Relaxed structures: MgBeZn2S4

In MgBeZn2S4, every S atom was replaced by Se or Te. Each began in the structure of MgBeZn2S4, and the atoms and the lattice relaxed within its symmetry.

MgBeZn2S4 (R3m), relaxed in HSE06 (our DFT code):
{"group": "R3m", "cell": {"a": 3.775, "c": 37.302}, "sites": [["Be", "3a", 0, 0, 0.2526], ["Mg", "3a", 0, 0, 0.5034], ["S", "3a", 0, 0, 0.0596], ["S", "3a", 0, 0, 0.3084], ["S", "3a", 0, 0, 0.5692], ["S", "3a", 0, 0, 0.8111], ["Zn", "3a", 0, 0, 0.7485], ["Zn", "3a", 0, 0, 0.997]]}

MgBeZn2S4 (R3m), relaxed in LDA+U (VASP):
{"group": "R3m", "cell": {"a": 3.673, "c": 36.472}, "sites": [["Be", "3a", 0, 0, 0.2534], ["Mg", "3a", 0, 0, 0.5031], ["S", "3a", 0, 0, 0.0595], ["S", "3a", 0, 0, 0.31], ["S", "3a", 0, 0, 0.5698], ["S", "3a", 0, 0, 0.8089], ["Zn", "3a", 0, 0, 0.7474], ["Zn", "3a", 0, 0, 0.9979]]}

MgBeZn2Se4 (R3m), relaxed in PBEsol (our DFT code):
{"group": "R3m", "cell": {"a": 3.94, "c": 39.024}, "sites": [["Be", "3a", 0, 0, 0.2526], ["Mg", "3a", 0, 0, 0.5033], ["Se", "3a", 0, 0, 0.0597], ["Se", "3a", 0, 0, 0.3092], ["Se", "3a", 0, 0, 0.5695], ["Se", "3a", 0, 0, 0.8102], ["Zn", "3a", 0, 0, 0.748], ["Zn", "3a", 0, 0, 0.9975]]}

MgBeZn2Se4 (R3m), relaxed in r2SCAN (our DFT code):
{"group": "R3m", "cell": {"a": 3.964, "c": 39.156}, "sites": [["Be", "3a", 0, 0, 0.2526], ["Mg", "3a", 0, 0, 0.503], ["Se", "3a", 0, 0, 0.0599], ["Se", "3a", 0, 0, 0.3093], ["Se", "3a", 0, 0, 0.5689], ["Se", "3a", 0, 0, 0.8105], ["Zn", "3a", 0, 0, 0.7482], ["Zn", "3a", 0, 0, 0.9975]]}

MgBeZn2Te4 (R3m), relaxed in PBEsol (our DFT code):
{"group": "R3m", "cell": {"a": 4.258, "c": 42.295}, "sites": [["Be", "3a", 0, 0, 0.2528], ["Mg", "3a", 0, 0, 0.5032], ["Te", "3a", 0, 0, 0.0598], ["Te", "3a", 0, 0, 0.31], ["Te", "3a", 0, 0, 0.5693], ["Te", "3a", 0, 0, 0.8094], ["Zn", "3a", 0, 0, 0.7476], ["Zn", "3a", 0, 0, 0.9979]]}

MgBeZn2Te4 (R3m), relaxed in r2SCAN (our DFT code):
{"group": "R3m", "cell": {"a": 4.296, "c": 42.528}, "sites": [["Be", "3a", 0, 0, 0.7473], ["Mg", "3a", 0, 0, 0.4972], ["Te", "3a", 0, 0, 0.1902], ["Te", "3a", 0, 0, 0.4312], ["Te", "3a", 0, 0, 0.6899], ["Te", "3a", 0, 0, 0.94], ["Zn", "3a", 0, 0, 0.002], ["Zn", "3a", 0, 0, 0.2522]]}

MgBeZn2Te4 (R3m), relaxed in LDA+U (VASP):
{"group": "R3m", "cell": {"a": 4.202, "c": 41.815}, "sites": [["Be", "3a", 0, 0, 0.747], ["Mg", "3a", 0, 0, 0.497], ["Te", "3a", 0, 0, 0.1913], ["Te", "3a", 0, 0, 0.4307], ["Te", "3a", 0, 0, 0.6893], ["Te", "3a", 0, 0, 0.9402], ["Zn", "3a", 0, 0, 0.0017], ["Zn", "3a", 0, 0, 0.2528]]}

MgBeZn2Se4 (R3m), held on the lattice of MgBeZn2S4, relaxed in HSE06 (our DFT code):
{"group": "R3m", "cell": {"a": 3.775, "c": 37.303}, "sites": [["Be", "3a", 0, 0, 0.2512], ["Mg", "3a", 0, 0, 0.5043], ["Se", "3a", 0, 0, 0.0597], ["Se", "3a", 0, 0, 0.3081], ["Se", "3a", 0, 0, 0.5696], ["Se", "3a", 0, 0, 0.8112], ["Zn", "3a", 0, 0, 0.7487], ["Zn", "3a", 0, 0, 0.9972]]}

MgBeZn2Se4 (R3m), held on the lattice of MgBeZn2S4, relaxed in PBEsol (our DFT code):
{"group": "R3m", "cell": {"a": 3.742, "c": 37.046}, "sites": [["Be", "3a", 0, 0, 0.7487], ["Mg", "3a", 0, 0, 0.4955], ["Se", "3a", 0, 0, 0.1894], ["Se", "3a", 0, 0, 0.43], ["Se", "3a", 0, 0, 0.6916], ["Se", "3a", 0, 0, 0.9404], ["Zn", "3a", 0, 0, 0.0027], ["Zn", "3a", 0, 0, 0.2516]]}

MgBeZn2Se4 (R3m), held on the lattice of MgBeZn2S4, relaxed in r2SCAN (our DFT code):
{"group": "R3m", "cell": {"a": 3.765, "c": 37.188}, "sites": [["Be", "3a", 0, 0, 0.7486], ["Mg", "3a", 0, 0, 0.4959], ["Se", "3a", 0, 0, 0.1891], ["Se", "3a", 0, 0, 0.4306], ["Se", "3a", 0, 0, 0.6914], ["Se", "3a", 0, 0, 0.9402], ["Zn", "3a", 0, 0, 0.0026], ["Zn", "3a", 0, 0, 0.2515]]}
